Relaxed structures: Sn7Ge7Si2

In Sn7Ge7Si2, every Ge atom was replaced by C or Pb. Each began in the structure of Sn7Ge7Si2, and the atoms and the lattice relaxed within its symmetry.

Sn7Ge7Si2 (P3m1), relaxed in PBEsol (VASP):
{"group": "P3m1", "cell": {"a": 4.257, "c": 27.922}, "sites": [["Ge", "1a", 0, 0, 0.3274], ["Ge", "1b", "1/3", "2/3", 0.0459], ["Ge", "1b", "1/3", "2/3", 0.301], ["Ge", "1b", "1/3", "2/3", 0.795], ["Ge", "1c", "2/3", "1/3", 0.1736], ["Ge", "1c", "2/3", "1/3", 0.5794], ["Ge", "1c", "2/3", "1/3", 0.6678], ["Si", "1a", 0, 0, 0.4146], ["Si", "1b", "1/3", "2/3", 0.9603], ["Sn", "1a", 0, 0, 0.8279], ["Sn", "1a", 0, 0, 0.9296], ["Sn", "1b", "1/3", "2/3", 0.2063], ["Sn", "1b", "1/3", "2/3", 0.4453], ["Sn", "1b", "1/3", "2/3", 0.5463], ["Sn", "1b", "1/3", "2/3", 0.7008], ["Sn", "1c", "2/3", "1/3", 0.0788]]}

Sn7C7Si2 (P3m1), unstable to distortion according to a learned potential, relaxed in PBEsol (VASP):
{"group": "P3m1", "cell": {"a": 3.569, "c": 24.564}, "sites": [["C", "1a", 0, 0, 0.3124], ["C", "1b", "1/3", "2/3", 0.0598], ["C", "1b", "1/3", "2/3", 0.2978], ["C", "1b", "1/3", "2/3", 0.7827], ["C", "1c", "2/3", "1/3", 0.1792], ["C", "1c", "2/3", "1/3", 0.5953], ["C", "1c", "2/3", "1/3", 0.6595], ["Si", "1a", 0, 0, 0.3878], ["Si", "1b", "1/3", "2/3", 0.9845], ["Sn", "1a", 0, 0, 0.8123], ["Sn", "1a", 0, 0, 0.9271], ["Sn", "1b", "1/3", "2/3", 0.2101], ["Sn", "1b", "1/3", "2/3", 0.4462], ["Sn", "1b", "1/3", "2/3", 0.56], ["Sn", "1b", "1/3", "2/3", 0.6936], ["Sn", "1c", "2/3", "1/3", 0.0916]]}

Sn7Pb7Si2 (P3m1), unstable to distortion according to a learned potential, relaxed in PBEsol (VASP):
{"group": "P3m1", "cell": {"a": 4.611, "c": 30.689}, "sites": [["Pb", "1a", 0, 0, 0.3368], ["Pb", "1b", "1/3", "2/3", 0.0388], ["Pb", "1b", "1/3", "2/3", 0.2968], ["Pb", "1b", "1/3", "2/3", 0.8006], ["Pb", "1c", "2/3", "1/3", 0.1684], ["Pb", "1c", "2/3", "1/3", 0.5744], ["Pb", "1c", "2/3", "1/3", 0.6718], ["Si", "1a", 0, 0, 0.425], ["Si", "1b", "1/3", "2/3", 0.9517], ["Sn", "1a", 0, 0, 0.8355], ["Sn", "1a", 0, 0, 0.9291], ["Sn", "1b", "1/3", "2/3", 0.2034], ["Sn", "1b", "1/3", "2/3", 0.4476], ["Sn", "1b", "1/3", "2/3", 0.5399], ["Sn", "1b", "1/3", "2/3", 0.7068], ["Sn", "1c", "2/3", "1/3", 0.0734]]}
